Relaxed structures: PbSi2C3

Films of PbSi2C3 with (100) faces were cut to different thicknesses. Each has the bulk's composition, and bare surfaces. Indices refer to the conventional cell of the ordered crystal (Imm2). The in-plane lattice was held at the bulk's, and all atoms relaxed.

The (100) surface of PbSi2C3 (Imm2), 4.9 Å film, relaxed in PBE (GPAW):
18
Lattice="4.7075 0 0 0 9.9108 0 0 0 16.2731" pbc="T T F"
Pb 1.304 4.955 6.193
C 2.013 0 6.253
Si 1.305 1.568 6.782
Si 1.305 8.342 6.782
C 2.21 3.068 7.356
C 2.21 6.842 7.356
Pb 3.406 0 8.137
C 0.015 1.725 8.137
Si 3.849 3.364 8.137
C 4.656 4.955 8.137
Si 3.849 6.546 8.137
C 0.015 8.186 8.137
C 2.21 3.068 8.917
C 2.21 6.842 8.917
Si 1.305 1.568 9.491
Si 1.305 8.342 9.491
C 2.013 0 10.02
Pb 1.304 4.955 10.08

The (100) surface of PbSi2C3 (Imm2), 6.5 Å film, relaxed in PBE (GPAW):
24
Lattice="4.7075 0 0 0 9.9108 0 0 0 17.9096" pbc="T T F"
C 1.909 0 6.427
C 2.453 3.054 6.549
Pb 1.307 4.955 6.513
C 2.453 6.857 6.549
Si 1.359 1.654 6.837
Si 1.359 8.256 6.837
Pb 3.546 0 8.02
Si 3.5 3.28 8.065
C 4.344 4.955 8.07
Si 3.5 6.631 8.065
C 0.081 1.883 8.163
C 0.081 8.028 8.163
C 2.435 3.073 9.747
C 2.435 6.838 9.747
C 1.99 0 9.84
Si 1.146 1.676 9.845
Si 1.146 8.235 9.845
Pb 1.192 4.955 9.89
Si 3.713 3.301 11.073
Si 3.713 6.61 11.073
Pb 3.661 0 11.397
C 0.099 1.902 11.361
C 0.099 8.009 11.361
C 4.263 4.955 11.483

The (100) surface of PbSi2C3 (Imm2), 8.2 Å film, relaxed in PBE (GPAW):
30
Lattice="4.7075 0 0 0 9.9108 0 0 0 19.5461" pbc="T T F"
C 1.875 0 6.37
Pb 1.329 4.955 6.475
C 2.466 3.05 6.572
C 2.466 6.861 6.572
Si 1.364 1.651 6.817
Si 1.364 8.26 6.817
Pb 3.529 0 8.011
Si 3.496 3.275 8.112
C 4.339 4.955 8.06
Si 3.496 6.636 8.112
C 0.091 1.882 8.165
C 0.091 8.029 8.165
C 2.027 0 9.773
Si 1.186 1.685 9.773
C 2.5 3.087 9.773
Pb 1.165 4.955 9.773
C 2.5 6.824 9.773
Si 1.186 8.226 9.773
C 0.091 1.882 11.381
Si 3.496 3.275 11.434
Si 3.496 6.636 11.434
C 0.091 8.029 11.381
Pb 3.529 0 11.535
C 4.339 4.955 11.486
Si 1.364 1.651 12.729
Si 1.364 8.26 12.729
C 2.466 3.05 12.975
C 2.466 6.861 12.975
Pb 1.329 4.955 13.071
C 1.875 0 13.176

The (100) surface of PbSi2C3 (Imm2), 9.8 Å film, relaxed in PBE (GPAW):
36
Lattice="4.7075 0 0 0 9.9108 0 0 0 21.1826" pbc="T T F"
C 1.868 0 6.379
Pb 1.336 4.955 6.498
C 2.468 3.048 6.583
C 2.468 6.862 6.583
Si 1.361 1.653 6.832
Si 1.361 8.258 6.832
Pb 3.542 0 7.977
C 4.346 4.955 8.046
Si 3.503 3.273 8.115
Si 3.503 6.637 8.115
C 0.093 1.885 8.182
C 0.093 8.026 8.182
C 2.018 0 9.745
Si 1.181 1.69 9.804
C 2.496 3.083 9.781
Pb 1.171 4.955 9.767
C 2.496 6.828 9.781
Si 1.181 8.221 9.804
Pb 3.524 0 11.415
C 0.142 1.873 11.401
Si 3.535 3.265 11.378
C 4.371 4.955 11.437
Si 3.535 6.645 11.378
C 0.142 8.038 11.401
C 2.447 3.071 13
C 2.447 6.84 13
C 1.992 0 13.137
Si 1.149 1.682 13.068
Si 1.149 8.229 13.068
Pb 1.188 4.955 13.206
Si 3.715 3.302 14.351
Si 3.715 6.608 14.351
C 0.114 1.907 14.6
C 0.114 8.004 14.6
Pb 3.689 0 14.684
C 4.222 4.955 14.803
